PbSi4C (Imm2)

PbSi4C was built from SnSi4C (Imm2; itself made from Si by substitution) by replacing Sn by Pb.

r2SCAN: meta-GGA DFT (our DFT code), gave the structure
HSE06: hybrid DFT (our DFT code), relaxed for itself
PET-OMat-S: machine-learned potential, relaxed for itself

Computing times, on virtual CPUs of a shared AMD EPYC server
Method | k-points | One run
r2SCAN (our DFT code) | 10×10×10 | 97 s on 1 CPU
SCAN (VASP) | 10×10×10 | not given
HSE06 (our DFT code) | 8×8×8 | 77 s on 4 CPUs
PET-OMat-S | n/a | under 1 s on 1 CPU
One run is the wall time to compute the 6-atom cell from scratch, at fixed geometry with those k-points, plus any analysis of its bands, orbitals and charges, which differs between methods.

The formation energy's elemental references include diamond-cubic C. HSE06 tends to make a metal's bands too wide and its moments too large, so a GGA is often nearer to measurement. The density of states is a broadened average over interpolated bands, and can be 20% or more from the value at the Fermi level itself.

The crystal is orthorhombic (Imm2). Its primitive cell in POSCAR format:
PbSi4C
1.0
0 -3.4541 0
-3.8971 0 0
1.9485 -1.727 -8.5922
C Si Pb
1 4 1
Direct
0.8558 0.1442 0.2885
0.075 0.425 0.8499
0.1483 0.8517 0.7035
0.4095 0.0905 0.181
0.4873 0.5127 0.0254
0.7741 0.7259 0.4517

At 0 K, r2SCAN finds no imaginary vibration at the zone centre, though local-orbital PBEsol in the program SIESTA finds almost no stiffness against one strain. In r2SCAN it is unstable against its elements.

Property | Method and value
Formation energy (eV/atom) | r2SCAN gives 0.483, HSE06 gives 0.551, PET-OMat-S gives 0.479
Volume per atom (Å³) | r2SCAN gives 19.28, HSE06 gives 19.16, PET-OMat-S gives 19.57
Bulk modulus (GPa) | PET-OMat-S gives 81
Density of states at E_F (states/eV per atom) | r2SCAN gives 0.25, HSE06 gives 0.25
Highest phonon at Γ (cm⁻¹) | r2SCAN gives 632, HSE06 gives 669, PET-OMat-S gives 580

It has no band gap in r2SCAN. It has none in HSE06 either.